Relaxed structures: HgBa2CuO4

In HgBa2CuO4, one Hg atom in 4 was replaced by Ag, Sb or Bi. All runs used one cell of 32 atoms, in which the atoms and the lattice relaxed.

HgBa2CuO4 (P4/mmm), relaxed in LDA:
{"group": "P4/mmm", "cell": {"a": 3.803, "c": 9.415}, "sites": [["Ba", "2h", 0.5, 0.5, 0.3021], ["Cu", "1b", 0, 0, 0.5], ["Hg", "1a", 0, 0, 0], ["O", "2e", 0, 0.5, 0.5], ["O", "2g", 0, 0, 0.2076]]}

Ag substituting for Hg in HgBa2CuO4 (P4/mmm), 1 in 4, relaxed in LDA:
{"group": "I4/mmm", "cell": {"a": 7.533, "c": 18.709}, "sites": [["Ag", "2a", 0, 0, 0], ["Ba", "16m", 0.2461, 0.2461, 0.1473], ["Cu", "4d", 0, 0.5, 0.25], ["Cu", "4e", 0, 0, 0.2505], ["Hg", "2b", 0, 0, 0.5], ["Hg", "4c", 0, 0.5, 0], ["O", "4e", 0, 0, 0.1064], ["O", "4e", 0, 0, 0.3958], ["O", "8g", 0, 0.5, 0.1045], ["O", "16n", 0, 0.2505, 0.2511]]}

Sb substituting for Hg in HgBa2CuO4 (P4/mmm), 1 in 4, relaxed in LDA:
32
Lattice="-0.0004 7.6271 0 -7.5942 0.0004 0 3.7969 3.8134 9.3057" pbc="T T T"
Hg -3.809 0.107 0.01
Sb -0.017 0.713 0.01
Hg -3.81 3.745 0.01
Hg -0.013 3.865 0.01
O -0.011 7.304 1.64
O -3.81 3.787 1.97
O -0.014 3.816 1.984
O -3.81 7.664 1.977
Ba -5.685 1.919 2.821
Ba -1.937 1.919 2.822
Ba -5.707 5.709 2.762
Ba -1.914 5.709 2.762
O -0.015 5.724 4.642
O -1.907 7.626 4.646
O 1.88 7.623 4.645
O -0.012 9.526 4.645
Cu -3.811 3.815 4.662
O -1.917 3.809 4.681
Cu -0.014 3.809 4.661
O 1.89 3.812 4.681
O -3.809 5.713 4.682
Cu -3.811 7.623 4.666
Cu -0.014 7.628 4.664
O -3.812 9.538 4.684
Ba -1.889 5.732 6.506
Ba 1.86 5.733 6.504
Ba -1.91 9.522 6.564
Ba 1.883 9.522 6.564
O -0.013 3.85 7.35
O -3.811 7.63 7.343
O -0.013 7.6 7.356
O -3.807 3.49 7.686

Bi substituting for Hg in HgBa2CuO4 (P4/mmm), 1 in 4, relaxed in LDA:
32
Lattice="0.0004 7.5905 0 -7.6123 -0.0004 0 3.8064 3.7955 9.3712" pbc="T T T"
O 0.287 7.59 1.774
O -3.772 3.793 1.957
O -0.031 3.795 1.966
O -3.807 7.588 1.967
Ba -5.699 1.9 2.771
Ba -1.905 1.923 2.838
Ba -5.699 5.687 2.772
Ba -1.906 5.662 2.84
O 0.01 1.893 4.672
O -5.699 3.796 4.702
Cu -3.802 3.793 4.696
O -1.899 3.791 4.703
Cu 0.01 3.793 4.691
O -3.796 5.688 4.694
O 0.005 5.694 4.674
O -5.705 7.586 4.664
Cu -3.796 7.588 4.676
O -1.892 7.591 4.665
Cu 0.004 7.588 4.671
O -3.801 9.489 4.693
Ba 1.901 5.719 6.529
Ba 1.9 9.458 6.527
Ba -1.892 5.695 6.596
Ba -1.892 9.482 6.595
O -0.002 3.793 7.4
O -3.837 7.59 7.4
O 0.034 7.589 7.409
O -3.52 3.794 7.593
Hg 0.077 7.589 9.369
Hg 3.706 7.592 9.369
Hg -0.086 11.384 9.369
Bi 3.037 11.377 9.369
